Relaxed structures: MgMoN2

In MgMoN2, one Mg atom in 8 was replaced by V or Pt. All runs used one cell of 32 atoms, in which the atoms and the lattice relaxed.

MgMoN2 (P63/mmc), relaxed in GAM (VASP):
{"group": "P6_3/mmc", "cell": {"a": 2.925, "c": 10.579}, "sites": [["Mg", "2a", 0, 0, 0], ["Mo", "2c", "1/3", "2/3", 0.25], ["N", "4f", "1/3", "2/3", 0.6269]]}

V substituting for Mg in MgMoN2 (P63/mmc), 1 in 8, spin-polarized, relaxed in r2SCAN (our DFT code):
{"group": "P-3m1", "cell": {"a": 5.818, "c": 10.559}, "sites": [["Mg", "1b", 0, 0, 0.5], ["Mg", "3e", 0, 0.5, 0], ["Mg", "3f", 0, 0.5, 0.5], ["Mo", "2d", "1/3", "2/3", 0.7498], ["Mo", "6i", 0.1669, 0.3338, 0.2505], ["N", "2d", "1/3", "2/3", 0.1268], ["N", "2d", "1/3", "2/3", 0.3727], ["N", "6i", 0.1666, 0.3332, 0.8711], ["N", "6i", 0.1669, 0.3337, 0.6271], ["V", "1a", 0, 0, 0]]}

V substituting for Mg in MgMoN2 (P63/mmc), 1 in 8, spin-polarized, relaxed in PBEsol (our DFT code):
{"group": "P-3m1", "cell": {"a": 5.793, "c": 10.522}, "sites": [["Mg", "1b", 0, 0, 0.5], ["Mg", "3e", 0, 0.5, 0], ["Mg", "3f", 0, 0.5, 0.5], ["Mo", "2d", "1/3", "2/3", 0.751], ["Mo", "6i", 0.1669, 0.3337, 0.25], ["N", "2d", "1/3", "2/3", 0.1268], ["N", "2d", "1/3", "2/3", 0.372], ["N", "6i", 0.1656, 0.3311, 0.8718], ["N", "6i", 0.167, 0.3339, 0.6281], ["V", "1a", 0, 0, 0]]}

V substituting for Mg in MgMoN2 (P63/mmc), 1 in 8, spin-polarized, relaxed in GAM (VASP):
{"group": "P-3m1", "cell": {"a": 5.849, "c": 10.614}, "sites": [["Mg", "1b", 0, 0, 0.5], ["Mg", "3e", 0, 0.5, 0], ["Mg", "3f", 0, 0.5, 0.5], ["Mo", "2d", "1/3", "2/3", 0.7496], ["Mo", "6i", 0.1669, 0.3337, 0.2504], ["N", "2d", "1/3", "2/3", 0.1258], ["N", "2d", "1/3", "2/3", 0.3732], ["N", "6i", 0.1668, 0.3337, 0.6265], ["N", "6i", 0.1669, 0.3337, 0.8715], ["V", "1a", 0, 0, 0]]}

V substituting for Mg in MgMoN2 (P63/mmc), 1 in 8, spin-polarized, relaxed in r2SCAN+D3(BJ)-ATM (our DFT code):
{"group": "P-3m1", "cell": {"a": 5.807, "c": 10.531}, "sites": [["Mg", "1b", 0, 0, 0.5], ["Mg", "3e", 0, 0.5, 0], ["Mg", "3f", 0, 0.5, 0.5], ["Mo", "2d", "1/3", "2/3", 0.7498], ["Mo", "6i", 0.1669, 0.3338, 0.2505], ["N", "2d", "1/3", "2/3", 0.1266], ["N", "2d", "1/3", "2/3", 0.3729], ["N", "6i", 0.1667, 0.3333, 0.8713], ["N", "6i", 0.1669, 0.3337, 0.6269], ["V", "1a", 0, 0, 0]]}

V substituting for Mg in MgMoN2 (P63/mmc), 1 in 8, spin-polarized, relaxed in HSE06 (our DFT code):
{"group": "P-3m1", "cell": {"a": 5.782, "c": 10.536}, "sites": [["Mg", "1b", 0, 0, 0.5], ["Mg", "3e", 0, 0.5, 0], ["Mg", "3f", 0, 0.5, 0.5], ["Mo", "2d", "1/3", "2/3", 0.7493], ["Mo", "6i", 0.1669, 0.3337, 0.2508], ["N", "2d", "1/3", "2/3", 0.1283], ["N", "2d", "1/3", "2/3", 0.3719], ["N", "6i", 0.1668, 0.3336, 0.6279], ["N", "6i", 0.1669, 0.3338, 0.8695], ["V", "1a", 0, 0, 0]]}

V substituting for Mg in MgMoN2 (P63/mmc), 1 in 8, spin-polarized, relaxed in HISS (our DFT code):
{"group": "P-3m1", "cell": {"a": 5.76, "c": 10.507}, "sites": [["Mg", "1b", 0, 0, 0.5], ["Mg", "3e", 0, 0.5, 0], ["Mg", "3f", 0, 0.5, 0.5], ["Mo", "2d", "1/3", "2/3", 0.749], ["Mo", "6i", 0.1669, 0.3337, 0.251], ["N", "2d", "1/3", "2/3", 0.1289], ["N", "2d", "1/3", "2/3", 0.3716], ["N", "6i", 0.1668, 0.3335, 0.6281], ["N", "6i", 0.1672, 0.3345, 0.8689], ["V", "1a", 0, 0, 0]]}

Pt substituting for Mg in MgMoN2 (P63/mmc), 1 in 8, relaxed in r2SCAN (our DFT code):
{"group": "P-3m1", "cell": {"a": 5.833, "c": 10.646}, "sites": [["Mg", "1b", 0, 0, 0.5], ["Mg", "3e", 0, 0.5, 0], ["Mg", "3f", 0, 0.5, 0.5], ["Mo", "2d", "1/3", "2/3", 0.7456], ["Mo", "6i", 0.1672, 0.3344, 0.253], ["N", "2d", "1/3", "2/3", 0.1278], ["N", "2d", "1/3", "2/3", 0.3733], ["N", "6i", 0.1666, 0.3333, 0.6257], ["N", "6i", 0.1681, 0.3362, 0.8663], ["Pt", "1a", 0, 0, 0]]}

Pt substituting for Mg in MgMoN2 (P63/mmc), 1 in 8, relaxed in PBEsol (our DFT code):
{"group": "P-3m1", "cell": {"a": 5.809, "c": 10.627}, "sites": [["Mg", "1b", 0, 0, 0.5], ["Mg", "3e", 0, 0.5, 0], ["Mg", "3f", 0, 0.5, 0.5], ["Mo", "2d", "1/3", "2/3", 0.7459], ["Mo", "6i", 0.1671, 0.3342, 0.2529], ["N", "2d", "1/3", "2/3", 0.1285], ["N", "2d", "1/3", "2/3", 0.3726], ["N", "6i", 0.1666, 0.3331, 0.6264], ["N", "6i", 0.1678, 0.3355, 0.8658], ["Pt", "1a", 0, 0, 0]]}

Pt substituting for Mg in MgMoN2 (P63/mmc), 1 in 8, relaxed in GAM (VASP):
{"group": "P-3m1", "cell": {"a": 5.868, "c": 10.723}, "sites": [["Mg", "1b", 0, 0, 0.5], ["Mg", "3e", 0, 0.5, 0], ["Mg", "3f", 0, 0.5, 0.5], ["Mo", "2d", "1/3", "2/3", 0.7443], ["Mo", "6i", 0.1671, 0.3341, 0.2533], ["N", "2d", "1/3", "2/3", 0.1268], ["N", "2d", "1/3", "2/3", 0.3737], ["N", "6i", 0.1664, 0.3328, 0.6247], ["N", "6i", 0.1695, 0.339, 0.8646], ["Pt", "1a", 0, 0, 0]]}

Pt substituting for Mg in MgMoN2 (P63/mmc), 1 in 8, relaxed in r2SCAN+D3(BJ)-ATM (our DFT code):
{"group": "P-3m1", "cell": {"a": 5.822, "c": 10.618}, "sites": [["Mg", "1b", 0, 0, 0.5], ["Mg", "3e", 0, 0.5, 0], ["Mg", "3f", 0, 0.5, 0.5], ["Mo", "2d", "1/3", "2/3", 0.7456], ["Mo", "6i", 0.1672, 0.3344, 0.2529], ["N", "2d", "1/3", "2/3", 0.1275], ["N", "2d", "1/3", "2/3", 0.3735], ["N", "6i", 0.1666, 0.3332, 0.6255], ["N", "6i", 0.1682, 0.3365, 0.8666], ["Pt", "1a", 0, 0, 0]]}
